Relaxed structures: Ti2MoAl5

One point defect at a time was put into Ti2MoAl5: Ti-on-Al antisite (next to 8 Al and 4 Mo); Mo-on-Ti antisite (site 2 of 2); Mo vacancy. The perfect cell has 32 atoms. Its lattice was held, and the atoms relaxed.

Ti2MoAl5 (P4/mmm), relaxed in r2SCAN:
{"group": "P4/mmm", "cell": {"a": 3.869, "c": 8.24}, "sites": [["Al", "1a", 0, 0, 0], ["Al", "4i", 0, 0.5, 0.2503], ["Mo", "1c", 0.5, 0.5, 0], ["Ti", "1b", 0, 0, 0.5], ["Ti", "1d", 0.5, 0.5, 0.5]]}

Ti2MoAl5 (P4/mmm), relaxed in PBEsol:
{"group": "P4/mmm", "cell": {"a": 3.851, "c": 8.228}, "sites": [["Al", "1a", 0, 0, 0], ["Al", "4i", 0, 0.5, 0.2509], ["Mo", "1c", 0.5, 0.5, 0], ["Ti", "1b", 0, 0, 0.5], ["Ti", "1d", 0.5, 0.5, 0.5]]}

Ti2MoAl5 (P4/mmm), relaxed in r2SCAN+SOC:
{"group": "P4/mmm", "cell": {"a": 3.868, "c": 8.243}, "sites": [["Al", "1a", 0, 0, 0], ["Al", "4i", 0, 0.5, 0.2503], ["Mo", "1c", 0.5, 0.5, 0], ["Ti", "1b", 0, 0, 0.5], ["Ti", "1d", 0.5, 0.5, 0.5]]}

A neutral Ti-on-Al antisite (next to 8 Al and 4 Mo) in Ti2MoAl5 (P4/mmm), 32-atom cell, relaxed in r2SCAN:
{"group": "I4/mmm", "cell": {"a": 7.737, "c": 16.479}, "sites": [["Al", "2b", 0, 0, 0.5], ["Al", "4c", 0, 0.5, 0], ["Al", "16n", 0, 0.2489, 0.3736], ["Al", "16n", 0, 0.252, 0.1224], ["Mo", "8h", 0.2369, 0.2369, 0.5], ["Ti", "2a", 0, 0, 0], ["Ti", "4d", 0, 0.5, 0.25], ["Ti", "4e", 0, 0, 0.2439], ["Ti", "8f", 0.25, 0.25, 0.25]]}

A neutral Ti-on-Al antisite (next to 8 Al and 4 Mo) in Ti2MoAl5 (P4/mmm), 32-atom cell, relaxed in PBEsol:
{"group": "I4/mmm", "cell": {"a": 7.703, "c": 16.456}, "sites": [["Al", "2b", 0, 0, 0.5], ["Al", "4c", 0, 0.5, 0], ["Al", "16n", 0, 0.2491, 0.3732], ["Al", "16n", 0, 0.2514, 0.1224], ["Mo", "8h", 0.2366, 0.2366, 0.5], ["Ti", "2a", 0, 0, 0], ["Ti", "4d", 0, 0.5, 0.25], ["Ti", "4e", 0, 0, 0.244], ["Ti", "8f", 0.25, 0.25, 0.25]]}

A neutral Ti-on-Al antisite (next to 8 Al and 4 Mo) in Ti2MoAl5 (P4/mmm), 32-atom cell, relaxed in r2SCAN+SOC:
{"group": "I4/mmm", "cell": {"a": 7.736, "c": 16.486}, "sites": [["Al", "2b", 0, 0, 0.5], ["Al", "4c", 0, 0.5, 0], ["Al", "16n", 0, 0.2489, 0.3736], ["Al", "16n", 0, 0.2519, 0.1225], ["Mo", "8h", 0.2374, 0.2374, 0.5], ["Ti", "2a", 0, 0, 0], ["Ti", "4d", 0, 0.5, 0.25], ["Ti", "4e", 0, 0, 0.2441], ["Ti", "8f", 0.25, 0.25, 0.25]]}

A neutral Mo-on-Ti antisite (site 2 of 2) in Ti2MoAl5 (P4/mmm), 32-atom cell, relaxed in r2SCAN:
{"group": "I4/mmm", "cell": {"a": 7.737, "c": 16.479}, "sites": [["Al", "8f", 0.25, 0.25, 0.25], ["Al", "16n", 0, 0.2451, 0.3744], ["Al", "16n", 0, 0.2519, 0.124], ["Mo", "2b", 0, 0, 0.5], ["Mo", "4d", 0, 0.5, 0.25], ["Mo", "4e", 0, 0, 0.2439], ["Ti", "2a", 0, 0, 0], ["Ti", "4c", 0, 0.5, 0], ["Ti", "8h", 0.2455, 0.2455, 0.5]]}

A neutral Mo-on-Ti antisite (site 2 of 2) in Ti2MoAl5 (P4/mmm), 32-atom cell, relaxed in PBEsol:
{"group": "I4/mmm", "cell": {"a": 7.703, "c": 16.456}, "sites": [["Al", "8f", 0.25, 0.25, 0.25], ["Al", "16n", 0, 0.2454, 0.3747], ["Al", "16n", 0, 0.2518, 0.1237], ["Mo", "2b", 0, 0, 0.5], ["Mo", "4d", 0, 0.5, 0.25], ["Mo", "4e", 0, 0, 0.244], ["Ti", "2a", 0, 0, 0], ["Ti", "4c", 0, 0.5, 0], ["Ti", "8h", 0.2455, 0.2455, 0.5]]}

A neutral Mo-on-Ti antisite (site 2 of 2) in Ti2MoAl5 (P4/mmm), 32-atom cell, relaxed in r2SCAN+SOC:
{"group": "I4/mmm", "cell": {"a": 7.736, "c": 16.486}, "sites": [["Al", "8f", 0.25, 0.25, 0.25], ["Al", "16n", 0, 0.245, 0.3744], ["Al", "16n", 0, 0.2519, 0.124], ["Mo", "2b", 0, 0, 0.5], ["Mo", "4d", 0, 0.5, 0.25], ["Mo", "4e", 0, 0, 0.2439], ["Ti", "2a", 0, 0, 0], ["Ti", "4c", 0, 0.5, 0], ["Ti", "8h", 0.2456, 0.2456, 0.5]]}

A neutral Mo vacancy in Ti2MoAl5 (P4/mmm), 32-atom cell, relaxed in r2SCAN:
{"group": "I4/mmm", "cell": {"a": 7.737, "c": 16.479}, "sites": [["Al", "8h", 0.2447, 0.2447, 0], ["Al", "16n", 0, 0.25, 0.3757], ["Al", "16n", 0, 0.2517, 0.1254], ["Mo", "2b", 0, 0, 0.5], ["Mo", "4c", 0, 0.5, 0], ["Ti", "4d", 0, 0.5, 0.25], ["Ti", "4e", 0, 0, 0.2503], ["Ti", "8f", 0.25, 0.25, 0.25]]}

A neutral Mo vacancy in Ti2MoAl5 (P4/mmm), 32-atom cell, relaxed in PBEsol:
{"group": "I4/mmm", "cell": {"a": 7.703, "c": 16.456}, "sites": [["Al", "8h", 0.2438, 0.2438, 0], ["Al", "16n", 0, 0.2497, 0.3754], ["Al", "16n", 0, 0.2516, 0.1258], ["Mo", "2b", 0, 0, 0.5], ["Mo", "4c", 0, 0.5, 0], ["Ti", "4d", 0, 0.5, 0.25], ["Ti", "4e", 0, 0, 0.2501], ["Ti", "8f", 0.25, 0.25, 0.25]]}

A neutral Mo vacancy in Ti2MoAl5 (P4/mmm), 32-atom cell, relaxed in r2SCAN+SOC:
{"group": "I4/mmm", "cell": {"a": 7.736, "c": 16.486}, "sites": [["Al", "8h", 0.2447, 0.2447, 0.5], ["Al", "16n", 0, 0.25, 0.1243], ["Al", "16n", 0, 0.2517, 0.3746], ["Mo", "2a", 0, 0, 0], ["Mo", "4c", 0, 0.5, 0], ["Ti", "4d", 0, 0.5, 0.25], ["Ti", "4e", 0, 0, 0.2497], ["Ti", "8f", 0.25, 0.25, 0.25]]}
